Relaxed structures: MgZn2Se3

In MgZn2Se3, one Zn atom in 8 (site 2 of 2) was replaced by B, Al or Cd. All runs used one cell of 24 atoms, in which the atoms and the lattice relaxed.

B substituting for Zn (site 2 of 2) in MgZn2Se3 (P3m1), 1 in 8, spin-polarized, relaxed in r2SCAN (VASP):
{"group": "P3m1", "cell": {"a": 8.1, "c": 9.816}, "sites": [["B", "1a", 0, 0, 0.5091], ["Mg", "1b", "1/3", "2/3", 0.159], ["Mg", "3d", 0.3261, 0.1631, 0.1748], ["Se", "1a", 0, 0, 0.724], ["Se", "1b", "1/3", "2/3", 0.4207], ["Se", "1c", "2/3", "1/3", 0.0908], ["Se", "3d", 0.1645, 0.3289, 0.0695], ["Se", "3d", 0.2953, 0.1477, 0.4383], ["Se", "3d", 0.502, 0.0039, 0.7498], ["Zn", "1c", "2/3", "1/3", 0.8398], ["Zn", "3d", 0.167, 0.334, 0.8197], ["Zn", "3d", 0.5019, 0.0037, 0.5001]]}

B substituting for Zn (site 2 of 2) in MgZn2Se3 (P3m1), 1 in 8, spin-polarized, relaxed in PBEsol (VASP):
{"group": "P3m1", "cell": {"a": 8.062, "c": 9.798}, "sites": [["B", "1a", 0, 0, 0.5105], ["Mg", "1b", "1/3", "2/3", 0.1577], ["Mg", "3d", 0.3259, 0.1629, 0.176], ["Se", "1a", 0, 0, 0.7242], ["Se", "1b", "1/3", "2/3", 0.4205], ["Se", "1c", "2/3", "1/3", 0.0894], ["Se", "3d", 0.1641, 0.3281, 0.0673], ["Se", "3d", 0.2928, 0.1464, 0.4403], ["Se", "3d", 0.5021, 0.0042, 0.7497], ["Zn", "1c", "2/3", "1/3", 0.839], ["Zn", "3d", 0.1668, 0.3336, 0.8184], ["Zn", "3d", 0.5011, 0.0023, 0.5012]]}

Al substituting for Zn (site 2 of 2) in MgZn2Se3 (P3m1), 1 in 8, relaxed in r2SCAN (VASP):
{"group": "P3m1", "cell": {"a": 8.228, "c": 9.97}, "sites": [["Al", "1a", 0, 0, 0.5011], ["Mg", "1b", "1/3", "2/3", 0.163], ["Mg", "3d", 0.3312, 0.1656, 0.1653], ["Se", "1a", 0, 0, 0.7456], ["Se", "1b", "1/3", "2/3", 0.4229], ["Se", "1c", "2/3", "1/3", 0.0802], ["Se", "3d", 0.1662, 0.3324, 0.074], ["Se", "3d", 0.3293, 0.1647, 0.4274], ["Se", "3d", 0.5006, 0.0012, 0.7525], ["Zn", "1c", "2/3", "1/3", 0.831], ["Zn", "3d", 0.0054, 0.5027, 0.507], ["Zn", "3d", 0.1684, 0.3368, 0.8259]]}

Al substituting for Zn (site 2 of 2) in MgZn2Se3 (P3m1), 1 in 8, relaxed in PBEsol (VASP):
{"group": "P3m1", "cell": {"a": 8.191, "c": 9.957}, "sites": [["Al", "1a", 0, 0, 0.5027], ["Mg", "1b", "1/3", "2/3", 0.1638], ["Mg", "3d", 0.3313, 0.1656, 0.1655], ["Se", "1a", 0, 0, 0.7479], ["Se", "1b", "1/3", "2/3", 0.424], ["Se", "1c", "2/3", "1/3", 0.0778], ["Se", "3d", 0.1663, 0.3326, 0.0723], ["Se", "3d", 0.3314, 0.1657, 0.4282], ["Se", "3d", 0.5007, 0.0014, 0.7522], ["Zn", "1c", "2/3", "1/3", 0.8301], ["Zn", "3d", 0.0056, 0.5028, 0.5076], ["Zn", "3d", 0.1688, 0.3376, 0.8254]]}

Cd substituting for Zn (site 2 of 2) in MgZn2Se3 (P3m1), 1 in 8, relaxed in r2SCAN (VASP):
{"group": "P3m1", "cell": {"a": 8.195, "c": 10.06}, "sites": [["Cd", "1a", 0, 0, 0.504], ["Mg", "1b", "1/3", "2/3", 0.1708], ["Mg", "3d", 0.3363, 0.1682, 0.1627], ["Se", "1a", 0, 0, 0.7654], ["Se", "1b", "1/3", "2/3", 0.4271], ["Se", "1c", "2/3", "1/3", 0.0683], ["Se", "3d", 0.001, 0.5005, 0.7501], ["Se", "3d", 0.1678, 0.3355, 0.0773], ["Se", "3d", 0.3504, 0.1752, 0.4183], ["Zn", "1c", "2/3", "1/3", 0.8251], ["Zn", "3d", 0.0003, 0.5002, 0.5055], ["Zn", "3d", 0.1679, 0.3357, 0.8325]]}

Cd substituting for Zn (site 2 of 2) in MgZn2Se3 (P3m1), 1 in 8, relaxed in PBEsol (VASP):
{"group": "P3m1", "cell": {"a": 8.159, "c": 10.032}, "sites": [["Cd", "1a", 0, 0, 0.5049], ["Mg", "1b", "1/3", "2/3", 0.1719], ["Mg", "3d", 0.3362, 0.1681, 0.1633], ["Se", "1a", 0, 0, 0.7653], ["Se", "1b", "1/3", "2/3", 0.4288], ["Se", "1c", "2/3", "1/3", 0.0668], ["Se", "3d", 0.001, 0.5005, 0.7499], ["Se", "3d", 0.1679, 0.3358, 0.0757], ["Se", "3d", 0.35, 0.175, 0.4197], ["Zn", "1c", "2/3", "1/3", 0.8242], ["Zn", "3d", 0.0003, 0.5002, 0.5058], ["Zn", "3d", 0.1683, 0.3366, 0.8317]]}
